Computed properties of Pt9GaSn2 (P-3m1)

This crystal was derived from Pt3Al (Pm-3m) by replacing Al by Ga, then replacing 66.7% of the Ga by Sn in an ordered pattern.

Method
VASP relaxed the cell in PBEsol, with PBE PAW potentials (Ga_d, Sn_d, Pt), a 450 eV cutoff, Gaussian smearing of 0.1 eV. A copy was also relaxed with the machine-learned potential PET-OMat-S.

Computing times, on virtual CPUs of a shared server
Method | k-points | One run
PBEsol (VASP) | 7×7×5 | 2.4 min on 2 CPUs
r2SCAN (VASP) | 7×7×5 | 3 min on 6 CPUs
PET-OMat-S | n/a | under 1 s on 1 CPU
One run is the wall time to compute the 12-atom cell from scratch, at fixed geometry with those k-points, plus any analysis of its bands, orbitals and charges, which differs between methods.

The density of states is a broadened average over interpolated bands, and can be 20% or more from the value at the Fermi level itself.

Structure
The crystal is trigonal (P-3m1). Its primitive cell in fractional coordinates:
a, b, c = 5.616, 5.616, 6.866 Å; α, β, γ = 90°, 90°, 60°
Sn 0 0 0.9965
Sn 0.6667 0.6667 0.6702
Ga 0.3333 0.3333 0.3333
Pt 0.0035 0.4982 0.0052
Pt 0.3333 0.8333 0.3333
Pt 0.6631 0.1684 0.6614
Pt 0.1684 0.1684 0.6614
Pt 0.4982 0.4982 0.0052
Pt 0.8333 0.8333 0.3333
Pt 0.4982 0.0035 0.0052
Pt 0.8333 0.3333 0.3333
Pt 0.1684 0.6631 0.6614

Properties
Property | Method and value
Formation energy (eV/atom) | PBEsol gives −0.422, PET-OMat-S gives −0.399
Volume per atom (Å³) | PBEsol gives 15.63, PET-OMat-S gives 16.26
Bulk modulus (GPa) | PET-OMat-S gives 196
Density of states within 0.4 eV of E_F (states/eV per atom) | PBEsol gives 0.39

It has no band gap in PBEsol, and the states at the Fermi level are mainly Pt d.

Stability
At 0 K, PET-OMat-S finds a vibration that is very soft or unstable.